Relaxed structures from a DFT study of C on Ti's site in BaTiO3 (P4mm)

They can include metastable forms and reference structures, such as a clean host or a free molecule. Learned potentials proposed many of the starting structures, and made any amorphous part.

A periodic cell (Ba12CO36Ti11, charge +4, atomic moments summing to 1.7 μB), relaxed in r2SCAN:
60
Lattice="-3.972 -7.944 -4.1134 3.972 -7.944 4.1134 -7.944 3.972 4.1134" pbc="T T T"
Ti -6.175 -5.987 -2.11
O -3.915 -9.837 -1.971
O -5.919 -7.95 -1.966
O -3.897 -6.122 -1.983
O -2.935 -6.946 -1.902
Ba -0.054 -7.905 -0.05
Ba -7.919 -3.981 -0.021
Ba -3.915 -4.013 -0.021
O -5.957 -9.956 0.126
O -1.971 -9.926 0.068
O -5.941 -5.963 0.103
O -5.932 -2.009 0.112
O -1.936 -2.025 0.1
O -1.944 -13.952 0.166
Ba -4.033 -8.027 0.203
O -9.948 -5.924 0.179
O -1.979 -5.992 0.272
C -9.322 -1.42 1.445
Ti -5.99 -9.994 1.921
Ti -5.771 -2.011 1.934
Ti -1.874 -1.986 1.942
O -9.824 -0.33 1.938
Ti -1.981 -9.955 1.96
Ti -9.917 -6.21 2.002
Ti -5.949 -5.96 1.98
Ti -1.951 -5.923 2.017
O -8.286 -1.975 1.977
O -1.908 -12.006 2.119
O -7.921 -9.951 2.135
O -3.927 -9.97 2.116
O 0.084 -10.036 2.096
O -1.914 -8.024 2.12
O -5.97 -7.92 2.127
O 0.068 -5.98 2.146
O -8.018 -5.882 2.116
O -3.987 -5.921 2.124
O 1.991 -4.03 2.098
O -6.002 -3.923 2.113
O -1.913 -3.946 2.132
O -3.943 -1.996 2.075
O -5.989 -0.025 2.12
O -4.006 1.956 2.124
O -5.961 -11.903 2.16
Ba -3.832 -7.852 3.947
Ba -7.935 -7.965 4.088
Ba 0.015 -7.979 4.071
Ba -3.955 -3.974 4.058
Ba -0.006 -3.999 4.13
Ba -7.967 -0.066 4.061
Ba -3.961 -0.031 4.105
O -5.957 -5.969 4.197
O -5.968 -2.003 4.214
O -1.965 -5.952 4.267
O -5.818 -9.827 4.425
Ti -5.987 -5.861 6.009
Ti -5.976 -2.044 6.044
Ti -2.077 -6.017 6.095
O -3.989 -6.011 6.202
O -5.952 -4.011 6.173
Ba -4 -4.039 8.105

A periodic cell (Ba12CO36Ti11, charge -2), relaxed in r2SCAN:
60
Lattice="-3.972 -7.944 -4.1134 3.972 -7.944 4.1134 -7.944 3.972 4.1134" pbc="T T T"
C -2.498 -5.949 -2.471
O -3.838 -5.948 -2.267
Ti -6.019 -5.944 -2.147
O -1.95 -11.982 -1.982
O -1.957 -8.248 -2.002
O -5.855 -7.904 -1.991
O -7.87 -5.93 -1.987
Ba -3.866 -7.909 -0.08
Ba -3.87 -4.022 -0.091
Ba -3.954 -11.913 -0.001
Ba -7.913 -7.939 -0.029
O -2.002 -13.891 0.095
O -5.891 -9.906 0.103
O -5.85 -5.98 0.093
Ba -7.989 -3.929 0.08
O -5.845 -2.019 0.06
O -1.975 -1.947 0.122
O -2.011 -9.961 0.188
O -2.019 -5.977 0.348
Ti -5.972 -9.918 1.916
Ti -9.978 -6.027 1.884
Ti -5.904 -2.015 1.94
Ti -2.003 -9.903 2.038
O -7.869 -6.024 2.036
Ti -5.927 -5.951 1.979
Ti -1.967 -2.011 1.954
O -1.9 -11.952 2.144
O 2.017 -11.612 2.108
O -7.895 -9.924 2.082
O -0.008 -9.836 2.078
O 2.027 -7.869 2.134
Ti -2.002 -5.975 2.102
O 0.02 -5.964 2.134
O -5.851 -3.999 2.064
O 0.012 -2.082 2.077
O -7.66 -1.995 2.072
O -3.856 -1.956 2.142
O -5.87 0.032 2.075
O -5.909 -11.875 2.162
O -3.964 -9.953 2.203
O -5.905 -7.988 2.158
O -2.005 -7.97 2.205
O -3.971 -5.997 2.214
O -1.984 -3.955 2.163
Ba -8.038 -3.893 3.973
Ba -8.039 -0.112 3.978
Ba -7.974 -7.881 4.057
Ba 0.015 -7.934 4.103
O -5.992 -5.865 4.144
Ba -3.972 -3.963 4.098
O -5.963 1.905 4.125
Ba -4.051 -8.006 4.207
O -5.916 -1.986 4.213
O -1.943 -5.932 4.265
O -6.169 -9.923 4.443
Ti -6.045 -5.887 6.013
Ti -2.042 -5.978 6.125
Ti -5.979 -1.985 6.074
O -3.91 -5.892 6.178
Ba -3.992 -4.003 8.176

A periodic cell (Ba12CO36Ti11, charge -1, atomic moments summing to 0.7 μB), relaxed in r2SCAN:
60
Lattice="-3.972 -7.944 -4.1134 3.972 -7.944 4.1134 -7.944 3.972 4.1134" pbc="T T T"
C -2.486 -5.936 -2.528
Ti -6.085 -5.948 -2.114
O -3.7 -5.948 -2.142
O -1.951 -11.971 -2
O -1.975 -8.173 -2.03
O -5.847 -7.895 -1.983
O -7.892 -5.931 -1.981
Ba -3.881 -7.919 -0.041
Ba -3.891 -4 -0.039
O -1.951 -13.891 0.149
O -5.897 -9.913 0.076
O -5.868 -5.979 0.086
Ba -7.965 -3.932 0.061
O -5.864 -2.008 0.062
O -1.97 -1.956 0.11
O -2.002 -9.959 0.17
O -2.003 -5.971 0.301
Ti -5.966 -9.928 1.872
Ti -9.984 -5.985 1.898
Ti -5.934 -1.999 1.941
Ti -2.001 -9.909 2.027
O -7.877 -6.007 2.045
Ti -5.939 -5.953 1.978
Ti -1.981 -2.006 1.953
O 1.989 -11.698 2.08
O -7.872 -9.927 2.109
O 0 -9.856 2.083
O 2.025 -7.888 2.119
Ti -2.015 -5.969 2.067
O 0.035 -5.964 2.142
O -5.869 -3.999 2.071
O 0.015 -2.062 2.079
O -7.698 -1.991 2.084
O -3.865 -1.956 2.129
O -5.885 0.036 2.085
O -1.889 -11.96 2.155
O -5.918 -11.877 2.163
O -3.96 -9.956 2.183
O -5.907 -7.993 2.153
O -1.993 -7.967 2.188
O -3.964 -5.99 2.193
O -1.975 -3.955 2.151
Ba -7.998 -7.877 4.049
Ba -8.033 -3.904 3.999
Ba -8.039 -0.097 4.002
Ba 0.011 -7.938 4.099
Ba -3.973 -3.967 4.087
Ba 0.02 -3.974 4.096
Ba -3.958 -0.006 4.089
O -5.967 1.925 4.138
Ba -4.008 -7.984 4.17
O -5.984 -5.891 4.155
O -5.913 -1.987 4.213
O -1.953 -5.934 4.26
O -6.076 -9.923 4.48
Ti -6.038 -5.937 6.027
Ti -2.057 -5.974 6.118
Ti -5.992 -1.99 6.061
O -3.927 -5.915 6.186
Ba -4.019 -4.007 8.171

A periodic cell (Ba12CO36Ti11, charge +3, atomic moments summing to 0.9 μB), relaxed in r2SCAN:
60
Lattice="-3.972 -7.944 -4.1134 3.972 -7.944 4.1134 -7.944 3.972 4.1134" pbc="T T T"
Ti -6.125 -6.021 -2.147
O -1.961 -11.986 -2.007
O -3.918 -9.885 -1.972
O -5.927 -7.966 -1.99
O -3.997 -5.912 -2.023
O -2.984 -6.771 -1.905
Ba -0.058 -7.908 -0.047
Ba -7.913 -4.001 -0.034
Ba -3.91 -4.032 -0.041
O -1.976 -13.951 0.133
O -5.955 -9.945 0.13
O -1.971 -9.922 0.06
Ba -4.02 -7.987 0.128
O -5.961 -5.964 0.129
O -5.933 -2.02 0.106
O -1.93 -2.037 0.094
O -9.946 -5.937 0.189
O -1.963 -5.98 0.289
C -9.342 -1.484 1.433
Ti -5.987 -9.963 1.931
Ti -5.778 -2.018 1.931
Ti -1.874 -2.007 1.94
O -9.78 -0.355 1.911
Ti -2.003 -9.97 1.957
Ti -9.917 -6.223 2.017
Ti -5.956 -5.959 1.976
Ti -1.966 -5.944 2.025
O -8.299 -2.052 1.961
O -1.95 -11.975 2.104
O -7.905 -9.957 2.146
O -3.919 -9.952 2.101
O 0.098 -10.034 2.099
O -1.912 -8.009 2.123
O 2.002 -7.985 2.081
O -5.971 -7.924 2.123
O -8.022 -5.88 2.128
O -3.979 -5.927 2.128
O -6.002 -3.934 2.122
O -1.924 -3.944 2.148
O -3.954 -2.008 2.077
O -5.999 -0.047 2.126
O -3.996 1.932 2.132
O -5.949 -11.912 2.159
O 0.074 -5.982 2.151
Ba -3.84 -7.858 3.961
Ba -7.912 -7.969 4.114
Ba 0.008 -7.99 4.077
Ba -3.95 -3.975 4.072
Ba -0.013 -4.003 4.138
Ba -7.97 -0.083 4.05
Ba -3.957 -0.035 4.097
O -5.947 -5.962 4.21
O -5.965 -2.016 4.228
O -1.958 -5.957 4.279
O -5.787 -9.831 4.361
Ti -5.97 -5.86 6.027
Ti -2.053 -5.998 6.108
Ti -5.987 -2.053 6.069
O -3.977 -6.009 6.22
Ba -3.969 -4.014 8.17

A periodic cell (Ba12CO36Ti11, charge +3, atomic moments summing to 0.9 μB), relaxed in r2SCAN:
60
Lattice="-3.972 -7.944 -4.1134 3.972 -7.944 4.1134 -7.944 3.972 4.1134" pbc="T T T"
Ti -6.099 -5.973 -2.163
O -3.599 -6.071 -2.125
O -1.946 -11.903 -2.007
O -3.923 -9.874 -1.981
O -5.896 -7.933 -1.987
O -7.923 -5.984 -2.016
Ba -3.952 -11.922 0.015
Ba -7.907 -7.925 -0.006
Ba -3.916 -7.898 0.009
Ba -0.072 -7.873 -0.047
Ba -7.912 -3.983 -0.043
Ba -3.885 -4.041 -0.046
O -1.945 -13.933 0.114
O -5.938 -9.913 0.084
O -1.959 -9.918 0.095
O -5.92 -5.953 0.118
O -9.924 -5.938 0.138
Ba 0.027 -3.935 0.148
O -1.966 -2.005 0.139
O -5.977 -1.996 0.169
O -1.959 -5.954 0.33
C -10.475 -2.61 1.469
Ti -5.973 -9.97 1.871
Ti -1.996 -9.928 1.951
O 1.97 -7.957 2.042
Ti -9.87 -6.076 1.973
Ti -5.925 -5.959 1.979
O -9.918 -3.658 2.003
Ti -5.707 -1.988 1.986
Ti -1.863 -1.952 1.977
O -1.9 -11.992 2.111
O -5.961 -11.917 2.091
O -3.953 -9.964 2.112
O 0.093 -10.038 2.105
O -7.938 -9.947 2.077
O -5.964 -7.953 2.126
O -1.926 -8.029 2.146
O -7.984 -5.897 2.112
O -4.008 -5.921 2.147
Ti -1.946 -5.903 2.065
O -6.043 -3.887 2.135
O -3.918 -1.984 2.105
O -8.762 -1.023 2.109
O -9.719 -0.081 2.145
O 0.074 -5.953 2.168
O -1.934 -3.947 2.191
O -6.004 -0.035 2.152
Ba -3.946 -7.945 3.978
Ba -7.918 -7.978 4.1
Ba 0.005 -7.967 4.073
Ba -3.952 -3.978 4.074
O -5.971 -5.949 4.19
O -5.992 -1.971 4.198
O -1.982 -6 4.266
O -6.083 -10.129 4.424
Ti -5.992 -5.841 6
Ti -2.074 -6.01 6.091
Ti -5.957 -1.991 6.054
O -3.983 -5.988 6.194
Ba -4.076 -4.082 8.065

A periodic cell (Ba12CO36Ti11), relaxed in r2SCAN:
60
Lattice="-3.972 -7.944 -4.1134 3.972 -7.944 4.1134 -7.944 3.972 4.1134" pbc="T T T"
C -2.575 -5.367 -2.579
Ti -6.105 -5.946 -2.12
O -3.665 -5.861 -2.085
O -2.088 -4.265 -2.091
O -1.982 -8.17 -2.021
O -5.866 -7.878 -2.013
O -7.915 -5.928 -1.995
Ba -3.895 -7.913 -0.079
Ba -0.073 -4.083 -0.072
Ba -0.003 -15.862 0.014
Ba -3.962 -4 0.018
O -1.956 -13.879 0.139
O -5.929 -9.914 0.075
O -5.897 -5.973 0.075
Ba -8.027 -3.911 0.081
O -5.901 -2.016 0.079
O -1.972 -2.033 0.053
O -2.027 -9.954 0.177
O -1.995 -5.977 0.312
Ti -5.996 -9.916 1.869
Ti -5.971 -5.965 1.945
Ti -10.012 -5.949 1.884
Ti -1.99 -2.044 1.934
Ti -2.047 -9.959 2.034
O -7.895 -6.005 2.037
Ti -5.966 -2.006 1.96
O -1.94 -11.936 2.15
O 0.039 -9.962 2.113
O -7.906 -9.929 2.123
O -5.933 -7.983 2.127
O 2.001 -7.969 2.115
Ti -2.035 -6.018 2.067
O -5.89 -4.021 2.101
O 1.975 -4.036 2.085
O -7.721 -1.997 2.113
O -3.87 -1.963 2.114
O -0.004 -2.049 2.072
O -5.894 0.027 2.095
O -5.974 -11.881 2.16
O -3.983 -9.956 2.174
O -1.976 -7.982 2.187
O -3.975 -6.001 2.175
O 0.043 -5.992 2.158
O -1.98 -3.95 2.15
Ba -8.073 -7.813 3.967
Ba -8.043 -3.92 4.001
Ba -3.997 -7.976 4.135
Ba -0.017 -7.95 4.119
Ba -3.991 -3.98 4.087
Ba -0.028 -3.98 4.102
Ba -3.974 -0.003 4.069
O -5.983 1.936 4.127
O -5.986 -5.975 4.242
O -5.922 -2.011 4.238
O -1.992 -5.94 4.277
O -6.07 -9.814 4.54
Ti -2.095 -5.989 6.137
Ti -6.042 -5.809 6.081
Ti -6.007 -1.935 6.077
O -4.003 -6.032 6.22

A periodic cell (Ba26CO78Ti25), relaxed in r2SCAN:
130
Lattice="11.9159 3.972 0 0 11.9159 -4.1134 3.972 0 12.3402" pbc="T T T"
O 6.016 13.897 -4.05
Ti 1.969 9.779 -2.151
Ti 5.964 9.948 -2.144
Ti 9.938 9.919 -2.138
O 1.901 12.221 -2.1
Ti 9.916 13.888 -2.141
O 1.997 7.961 -2.03
O 5.935 7.951 -1.987
O 7.961 9.914 -1.999
O 11.933 9.917 -1.991
O 3.939 10.009 -1.999
O 6.036 11.892 -2.011
O 9.972 11.916 -1.989
O 8.052 13.924 -1.979
O 11.973 13.94 -1.998
Ba 3.937 11.998 -0.075
Ba 7.922 3.957 -0.038
O 1.986 6.016 0.048
Ba 11.929 7.93 0.017
Ba 3.976 7.963 -0.024
Ba 7.934 7.957 -0.03
Ba 7.959 11.915 -0.019
Ba 11.91 11.924 -0.014
Ba 3.91 3.896 0.071
O 9.96 5.947 0.121
O 5.951 5.96 0.107
O 5.961 9.948 0.102
O 9.94 9.922 0.118
O 1.994 9.999 0.065
O 9.951 13.915 0.119
O 1.886 1.875 0.417
C 1.411 1.403 1.524
Ti 5.959 1.979 1.947
Ti 1.953 5.968 1.93
Ti 5.874 5.951 1.948
Ti 1.987 9.941 1.944
Ti 5.949 9.935 1.941
Ti 9.795 5.939 1.966
O 12.234 5.869 2.016
Ti 9.942 9.938 1.961
Ti 9.929 13.914 1.959
O 4.21 1.996 2.115
O 6.021 4.021 2.097
O 9.993 4.01 2.113
O 2.002 4.217 2.109
O 4.005 6.024 2.089
O 7.983 5.978 2.091
O 10.022 7.904 2.114
O 1.998 8.05 2.097
O 5.987 7.962 2.1
O 7.969 9.918 2.105
O 3.995 9.958 2.092
O 11.897 10.004 2.097
O 5.983 11.923 2.102
O 9.924 11.924 2.107
O 11.912 13.929 2.104
Ba 3.912 3.911 4.016
Ba 12.004 7.911 4.041
Ba 7.947 3.967 4.1
Ba 11.94 3.991 4.123
Ba 3.974 7.952 4.08
Ba 7.955 7.954 4.087
Ba 3.965 11.891 4.076
Ba 7.967 11.902 4.077
Ba 11.91 11.928 4.081
O 6.004 1.991 4.229
O 5.961 5.957 4.205
O 9.988 5.966 4.186
O 5.972 9.934 4.231
O 9.946 9.919 4.223
O 13.907 9.973 4.236
O 13.9 13.895 4.217
O 9.914 13.906 4.257
O 1.984 1.992 4.403
Ti 5.955 5.927 6.039
Ti 13.875 13.863 6.047
Ti 5.959 1.979 6.057
Ti 9.954 5.972 6.056
Ti 5.978 9.892 6.07
Ti 9.95 9.924 6.064
Ti 13.906 9.911 6.064
Ti 9.916 13.895 6.114
O 7.96 2.001 6.229
O 5.971 3.982 6.217
O 9.931 3.988 6.217
O 3.987 5.964 6.215
O 7.955 5.964 6.196
Ti 13.912 5.951 6.155
O 5.971 7.944 6.221
O 9.931 7.945 6.218
O 3.975 9.907 6.194
O 7.948 9.93 6.219
O 11.916 9.931 6.221
O 5.959 11.926 6.232
O 9.922 11.909 6.225
O 13.899 11.921 6.231
O 11.918 13.894 6.207
O 4.012 1.995 6.257
O 13.906 3.977 6.282
O 11.888 5.973 6.275
O 13.908 7.981 6.266
Ba 15.779 15.756 8.075
Ba 3.97 3.98 8.198
Ba 7.963 3.978 8.196
Ba 11.9 3.972 8.223
Ba 3.972 7.908 8.184
Ba 7.955 7.923 8.189
Ba 11.905 7.949 8.221
Ba 7.948 11.918 8.232
Ba 11.925 11.907 8.203
O 5.973 1.978 8.311
O 5.958 9.943 8.341
O 13.907 13.882 8.345
O 5.969 5.93 8.381
O 9.917 5.96 8.369
O 13.912 5.972 8.382
O 9.927 9.924 8.353
O 13.914 9.934 8.363
Ti 5.944 1.929 10.103
Ti 5.958 5.858 10.231
Ti 9.899 5.949 10.216
Ti 13.884 5.962 10.213
O 13.888 3.964 10.326
O 4.005 1.975 10.356
O 7.905 1.98 10.388
O 5.96 3.934 10.385
O 9.914 3.971 10.357
O 7.939 5.945 10.362
O 11.924 5.966 10.358
O 13.925 7.942 10.36

A periodic cell (Ba26CO78Ti25, charge +2), relaxed in r2SCAN:
130
Lattice="11.9159 3.972 0 0 11.9159 -4.1134 3.972 0 12.3402" pbc="T T T"
Ti 1.999 9.711 -2.094
Ti 9.966 9.924 -2.136
Ti 5.979 9.953 -2.139
Ti 10.018 13.911 -2.143
O 1.978 7.93 -2
O 5.912 8.002 -1.994
O 11.914 9.943 -1.994
O 3.876 10.043 -1.965
O 7.91 9.984 -1.99
O 5.892 11.975 -1.974
O 9.957 11.966 -1.978
O 7.929 13.91 -2.014
O 11.95 14.004 -1.964
Ba 4.036 4.009 -0.072
Ba 7.933 3.97 -0.057
Ba 11.918 7.928 0.005
Ba 3.988 7.96 -0.016
Ba 7.917 7.958 -0.027
Ba 7.946 11.918 -0.003
Ba 11.879 11.915 0.007
Ba 3.918 11.995 -0.02
O 5.961 1.987 0.117
O 2.103 2.112 0.123
O 9.868 5.949 0.093
O 1.992 5.957 0.1
O 5.95 5.968 0.135
O 5.937 9.947 0.124
O 9.928 9.924 0.129
O 1.967 10.011 0.065
O 9.934 13.909 0.124
C 2.308 2.307 1.493
O 3.494 1.812 1.934
O 2.037 3.57 1.905
Ti 9.789 5.929 1.946
Ti 1.963 6.088 1.937
Ti 6.114 1.985 1.955
Ti 5.883 5.965 1.971
Ti 9.895 9.914 1.969
Ti 1.959 10.03 1.964
Ti 5.916 9.959 1.955
Ti 9.907 13.915 1.965
O 1.248 1.308 2.094
O 5.886 3.92 2.119
O 9.91 3.976 2.126
O 3.946 5.91 2.11
O 7.928 5.918 2.11
O 11.88 5.975 2.065
O 1.984 7.907 2.069
O 5.93 7.912 2.114
O 9.939 7.889 2.113
O 3.959 9.916 2.1
O 7.953 9.901 2.108
O 11.97 9.855 2.109
O 5.954 11.901 2.108
O 9.953 11.88 2.111
O 7.953 13.886 2.101
O 11.938 13.891 2.105
O 13.9 15.848 2.177
Ba 3.899 3.897 4.041
Ba 11.959 7.875 4.047
Ba 7.932 3.966 4.114
Ba 3.964 7.944 4.099
Ba 7.928 7.935 4.094
Ba 3.975 11.915 4.121
Ba 7.947 11.904 4.079
Ba 11.909 11.909 4.09
O 5.91 1.985 4.209
Ba 11.894 4.036 4.154
O 5.94 5.941 4.222
O 9.915 5.953 4.249
O 5.947 9.935 4.234
O 9.939 9.906 4.218
O 13.903 9.871 4.189
O 9.944 13.893 4.219
O 13.904 13.887 4.22
O 1.999 1.992 4.481
Ti 5.92 1.995 6.074
Ti 5.938 5.932 6.06
Ti 9.917 5.976 6.093
Ti 5.957 9.906 6.069
Ti 9.937 9.913 6.05
Ti 13.893 9.918 6.05
Ti 9.924 13.877 6.061
Ti 13.899 13.901 6.062
O 5.962 3.964 6.219
O 9.932 3.96 6.233
O 3.964 5.951 6.213
O 7.928 5.957 6.227
Ti 13.87 6.017 6.217
O 5.943 7.957 6.23
O 9.923 7.951 6.229
O 3.975 9.943 6.228
O 7.939 9.93 6.213
O 11.916 9.931 6.215
O 5.965 11.942 6.241
O 9.934 11.921 6.209
O 13.909 11.909 6.207
O 11.929 13.904 6.224
O 4.016 1.981 6.299
O 11.883 5.962 6.301
O 13.898 7.977 6.302
Ba 3.973 3.976 8.223
Ba 7.952 3.963 8.19
Ba 11.896 3.973 8.236
Ba 3.964 7.93 8.176
Ba 7.944 7.943 8.182
Ba 11.899 7.974 8.235
Ba 7.966 11.911 8.182
Ba 11.937 11.913 8.188
O 5.949 5.955 8.348
O 9.905 5.982 8.346
O 5.976 1.982 8.359
O 13.904 5.967 8.39
O 5.935 9.997 8.42
O 9.914 9.956 8.367
O 13.9 9.955 8.372
O 13.93 13.916 8.365
Ti 5.974 1.949 10.178
Ti 5.971 5.853 10.189
Ti 9.926 5.958 10.177
Ti 13.896 5.961 10.23
O 7.966 1.999 10.313
O 5.967 3.987 10.316
O 9.942 4 10.316
O 13.899 3.982 10.341
O 7.937 5.978 10.337
O 11.897 5.994 10.334
O 3.986 2.006 10.363
O 13.887 7.977 10.352
Ba 3.978 0.034 12.306

A periodic cell (Ba26CO78Ti25, charge +3, atomic moments summing to 0.9 μB), relaxed in r2SCAN:
130
Lattice="11.9159 3.972 0 0 11.9159 -4.1134 3.972 0 12.3402" pbc="T T T"
Ti 1.996 9.707 -2.089
Ti 9.962 9.929 -2.147
Ti 5.987 9.966 -2.147
Ti 10.02 13.906 -2.139
O 1.988 7.925 -2.006
O 5.93 8.004 -2.009
O 11.929 9.939 -1.999
O 7.923 9.982 -1.999
O 3.88 10.052 -1.97
O 5.9 11.979 -1.987
O 9.957 11.958 -1.985
O 7.935 13.922 -2.02
O 11.946 13.975 -1.959
Ba 4.114 4.089 -0.167
Ba 7.948 3.976 -0.067
Ba 11.924 7.945 -0.009
Ba 3.998 7.969 -0.028
Ba 7.93 7.962 -0.035
Ba 7.949 11.915 -0.012
Ba 11.878 11.905 0.006
Ba 3.935 11.981 -0.014
O 5.959 2.003 0.109
O 2.01 5.95 0.103
O 9.917 5.948 0.141
O 5.969 5.988 0.13
O 5.945 9.947 0.114
O 9.941 9.918 0.132
O 1.971 10.008 0.061
O 9.92 13.889 0.139
O 2.176 2.115 0.272
C 2.591 2.514 1.447
Ti 6.117 2.006 1.948
O 2.14 3.623 1.938
Ti 1.977 6.105 1.939
Ti 5.926 9.95 1.944
O 3.629 1.937 1.98
Ti 9.741 5.923 1.986
Ti 5.879 5.971 1.97
Ti 9.897 9.897 1.97
Ti 1.972 10.02 1.962
Ti 9.893 13.878 1.988
O 5.897 3.937 2.11
O 9.936 3.987 2.14
O 3.957 5.922 2.107
O 7.903 5.924 2.127
O 11.882 6.017 2.084
O 1.993 7.919 2.063
O 5.937 7.928 2.112
O 9.951 7.893 2.128
O 11.99 9.844 2.11
O 3.964 9.922 2.09
O 7.961 9.902 2.102
O 5.952 11.903 2.096
O 9.957 11.878 2.118
O 7.949 13.878 2.107
O 11.941 13.882 2.11
O 0.947 1.148 2.194
O 13.903 15.848 2.164
Ba 3.941 3.93 4.09
Ba 7.93 3.958 4.126
Ba 7.928 7.944 4.102
Ba 11.95 7.909 4.091
Ba 3.976 7.951 4.098
Ba 3.973 11.91 4.102
Ba 7.952 11.892 4.075
Ba 11.914 11.906 4.086
O 5.92 1.988 4.202
O 5.944 5.952 4.228
O 9.928 5.957 4.233
O 5.955 9.944 4.235
O 9.943 9.912 4.219
O 13.915 9.88 4.183
O 9.94 13.888 4.213
O 13.91 13.886 4.21
Ba 11.83 3.94 4.261
O 1.97 1.958 4.417
Ti 13.904 9.926 6.044
Ti 13.898 13.896 6.047
Ti 5.925 1.985 6.065
Ti 5.95 5.94 6.065
Ti 9.92 5.976 6.092
Ti 5.963 9.91 6.065
Ti 9.94 9.918 6.053
Ti 9.932 13.877 6.054
O 5.966 3.969 6.212
O 9.92 3.961 6.241
O 3.97 5.957 6.212
O 7.936 5.969 6.223
Ti 13.874 6.002 6.165
O 5.952 7.97 6.234
O 9.932 7.956 6.218
O 3.978 9.946 6.22
O 7.945 9.942 6.218
O 11.923 9.932 6.205
O 9.935 11.93 6.211
O 13.912 11.914 6.201
O 5.973 11.964 6.249
O 11.931 13.905 6.214
O 4.005 1.981 6.266
O 11.888 5.963 6.284
O 13.903 7.968 6.263
Ba 3.952 11.899 8.139
Ba 3.97 3.979 8.202
Ba 7.965 3.975 8.177
Ba 11.903 3.973 8.228
Ba 3.966 7.933 8.172
Ba 7.95 7.955 8.181
Ba 11.915 7.981 8.216
Ba 7.98 11.907 8.176
Ba 11.942 11.921 8.184
O 5.974 1.983 8.315
O 5.954 5.952 8.342
O 9.928 6 8.325
O 13.92 5.97 8.379
O 5.935 10.014 8.426
O 9.922 9.962 8.359
O 13.909 9.952 8.362
O 13.933 13.919 8.367
Ti 5.983 1.956 10.113
Ti 5.965 5.859 10.176
Ti 9.946 5.988 10.151
Ti 13.904 5.968 10.207
O 7.959 2.012 10.315
O 5.982 3.98 10.328
O 9.966 4.013 10.292
O 13.909 3.984 10.335
O 7.958 5.994 10.309
O 11.926 6.003 10.331
O 4.019 2.01 10.374
O 13.908 7.975 10.35

A periodic cell (Ba26CO78Ti25, charge +3, atomic moments summing to 0.9 μB), relaxed in r2SCAN:
130
Lattice="11.9159 3.972 0 0 11.9159 -4.1134 3.972 0 12.3402" pbc="T T T"
Ti 2.005 9.785 -2.164
Ti 5.962 9.94 -2.133
Ti 9.946 9.925 -2.133
O 1.964 12.257 -2.122
Ti 10.029 13.89 -2.134
O 1.975 7.973 -2.021
O 5.92 7.995 -1.998
O 11.917 9.937 -1.996
O 3.899 10.013 -1.989
O 7.902 9.989 -1.985
O 9.946 11.942 -1.971
O 5.841 12.019 -1.96
O 7.965 13.922 -1.99
O 11.932 13.959 -2.003
Ba 3.988 3.981 -0.114
Ba 7.913 3.963 -0.067
Ba 11.91 7.924 -0.014
Ba 3.972 7.969 -0.044
Ba 7.911 7.952 -0.035
Ba 7.946 11.897 0.009
Ba 11.902 11.909 -0.018
Ba 3.909 11.992 -0.021
O 5.925 5.945 0.131
O 9.924 5.934 0.105
O 2.005 5.957 0.114
O 5.935 9.943 0.116
O 9.946 9.903 0.123
O 1.968 9.991 0.085
O 9.94 13.902 0.104
O 5.898 2.01 0.194
O 1.82 1.802 0.297
C 1.405 1.379 1.45
Ti 9.761 5.929 1.947
Ti 5.904 9.934 1.948
Ti 9.927 13.916 1.939
Ti 6.175 2.016 2.027
O 12.251 5.862 1.97
Ti 5.853 5.952 1.963
Ti 1.981 6.122 1.958
Ti 9.895 9.905 1.96
Ti 1.951 10.023 1.951
O 3.259 2.853 2.141
O 2.302 3.802 2.138
O 9.964 3.994 2.117
O 3.965 5.949 2.135
O 7.945 5.932 2.088
O 1.985 7.932 2.078
O 5.945 7.924 2.102
O 10.001 7.866 2.113
O 12.021 9.81 2.118
O 3.966 9.925 2.092
O 7.982 9.885 2.094
O 5.96 11.902 2.097
O 9.973 11.86 2.096
O 7.952 13.875 2.082
O 11.918 13.888 2.098
O 5.907 3.954 2.16
O 13.894 15.851 2.163
Ba 7.954 3.986 4.136
Ba 11.938 4.019 4.107
Ba 7.943 7.936 4.083
Ba 11.976 7.886 4.076
Ba 3.979 7.954 4.111
Ba 3.953 11.889 4.09
Ba 7.953 11.885 4.062
Ba 11.891 11.898 4.081
O 5.906 1.997 4.191
O 9.974 5.954 4.204
O 5.962 9.917 4.222
O 9.946 9.903 4.219
O 13.906 9.923 4.231
O 9.907 13.887 4.227
O 13.87 13.863 4.197
Ba 3.999 4.029 4.295
O 5.966 5.968 4.252
O 1.982 1.989 4.438
Ti 13.863 13.863 6.026
Ti 5.941 1.976 6.076
Ti 5.977 5.969 6.095
Ti 9.951 5.975 6.068
Ti 5.972 9.9 6.06
Ti 9.935 9.912 6.052
Ti 13.878 9.941 6.08
Ti 9.913 13.868 6.055
O 5.977 3.963 6.237
O 9.932 3.955 6.21
O 7.956 5.961 6.22
Ti 13.884 6.009 6.184
O 9.932 7.947 6.216
O 5.968 7.95 6.237
O 3.946 9.896 6.181
O 7.939 9.937 6.216
O 11.907 9.93 6.224
O 5.937 11.918 6.204
O 9.916 11.922 6.216
O 13.871 11.914 6.223
O 11.882 13.89 6.22
O 4.008 1.979 6.285
O 3.972 5.979 6.251
O 11.883 5.963 6.284
O 13.894 7.977 6.297
Ba 15.748 15.754 8.039
Ba 3.966 3.983 8.23
Ba 7.952 3.964 8.182
Ba 11.888 3.972 8.218
Ba 3.961 7.918 8.183
Ba 7.958 7.939 8.19
Ba 11.895 7.97 8.234
Ba 7.954 11.909 8.19
Ba 11.908 11.913 8.201
O 5.969 1.964 8.304
O 9.914 5.973 8.346
O 5.936 9.95 8.343
O 5.96 5.948 8.357
O 13.887 5.966 8.376
O 9.908 9.96 8.372
O 13.885 9.954 8.376
O 13.88 13.879 8.37
Ti 5.939 1.913 10.099
Ti 5.96 5.866 10.193
Ti 9.917 5.945 10.175
Ti 13.88 5.959 10.206
O 3.975 1.979 10.328
O 9.916 3.986 10.32
O 13.854 3.956 10.306
O 7.928 5.979 10.33
O 11.894 5.982 10.348
O 7.898 1.979 10.358
O 5.945 3.959 10.354
O 13.888 7.96 10.355
